HfSnSe2Te2 (Cm)

HfSnSe2Te2 was built from HfTiSe2Te2 (Cm; itself made from HfSe2 by substitution) by replacing Ti by Sn.

How was it computed?
Structure relaxed by r2SCAN+D3(BJ) in our DFT code. Relaxed separately: the hybrid HSE06+D3(BJ) (our DFT code) and rVV10 (our DFT code).

Computing times, on virtual CPUs of a shared AMD EPYC server
Method | k-points | One run
r2SCAN+D3(BJ) (our DFT code) | 9×6×9 | 3.8 min on 1 CPU
rVV10 (our DFT code) | 9×6×9 | 2.7 min on 1 CPU
r2SCAN+rVV10 (VASP) | 9×6×9 | not given
MS-PBEl (VASP) | 9×6×9 | not given
HISS (our DFT code) | 5×3×5 | 95 s on 2 CPUs
HSE06+D3(BJ) (our DFT code) | 7×5×7 | 96 s on 6 CPUs
One run is the wall time to compute the 6-atom cell from scratch, at fixed geometry with those k-points, plus any analysis of its bands, orbitals and charges, which differs between methods.

HSE06+D3(BJ) (our DFT code): In tests on layered crystals, this functional made a layer's own lattice about 1% too small, and put the layers about 3% too close. HSE06+D3(BJ) tends to make a metal's bands too wide and its moments too large, so a GGA is often nearer to measurement. The density of states is a broadened average over interpolated bands, and can be 20% or more from the value at the Fermi level itself.

Where are the atoms?
{"space_group": "Cm (No. 8)", "abc_angstrom": [14.782, 3.833, 6.993], "angles": [90, 116.75, 90], "sites": [["Sn", "2a", 0.4957, 0, 0.4972], ["Se", "2a", 0.8818, 0, 0.5686], ["Se", "2a", 0.6183, 0, 0.9563], ["Te", "2a", 0.3666, 0, 0.0367], ["Te", "2a", 0.1327, 0, 0.4546], ["Hf", "2a", 0.0049, 0, 0.9867]]}

What does the calculation predict?
Formation energy (eV/atom): r2SCAN+D3(BJ) gives −0.735, HSE06+D3(BJ) gives −0.722, rVV10 gives −0.576
Volume per atom (Å³): r2SCAN+D3(BJ) gives 29.49, HSE06+D3(BJ) gives 27.28, rVV10 gives 29.95
Bulk modulus (GPa): r2SCAN+D3(BJ) gives 26, rVV10 gives 30
Density of states at E_F (states/eV per atom): r2SCAN+D3(BJ) gives 0.19, HSE06+D3(BJ) gives 0.17, rVV10 gives 0.41
Shear modulus (GPa): r2SCAN+D3(BJ) gives 15, rVV10 gives 11
Highest phonon at Γ (cm⁻¹): rVV10 gives 191

It has no band gap in r2SCAN+D3(BJ). It has none in HSE06+D3(BJ) either.

What is known of its stability?
At 0 K, rVV10 finds no imaginary vibration at the zone centre.